Relaxed structures: Ti

Films of Ti with (0001) faces were cut to different thicknesses. Each has the bulk's composition, and bare surfaces. The in-plane lattice was held at the bulk's, and all atoms relaxed.

The (0001) surface of Ti (P63/mmc), 4.6 Å film, relaxed in PBEsol (VASP):
2
Lattice="2.8968 0 0 -1.4484 2.5087 0 0 0 15.2908" pbc="T T F"
Ti 0 1.672 6.631
Ti 1.448 0.836 8.66

The (0001) surface of Ti (P63/mmc), 6.9 Å film, relaxed in PBEsol (VASP):
3
Lattice="2.8968 0 0 -1.4484 2.5087 0 0 0 17.5816" pbc="T T F"
Ti 0 1.672 6.596
Ti 1.448 0.836 8.791
Ti 0 1.672 10.986

The (0001) surface of Ti (P63/mmc), 9.2 Å film, relaxed in PBEsol (VASP):
4
Lattice="2.8968 0 0 -1.4484 2.5087 0 0 0 19.8724" pbc="T T F"
Ti 0 1.672 6.605
Ti 1.448 0.836 8.733
Ti 0 1.672 11.139
Ti 1.448 0.836 13.267

The (0001) surface of Ti (P63/mmc), 11.5 Å film, relaxed in PBEsol (VASP):
5
Lattice="2.8968 0 0 -1.4484 2.5087 0 0 0 22.1632" pbc="T T F"
Ti 0 1.672 6.603
Ti 1.448 0.836 8.735
Ti 0 1.672 11.082
Ti 1.448 0.836 13.428
Ti 0 1.672 15.561
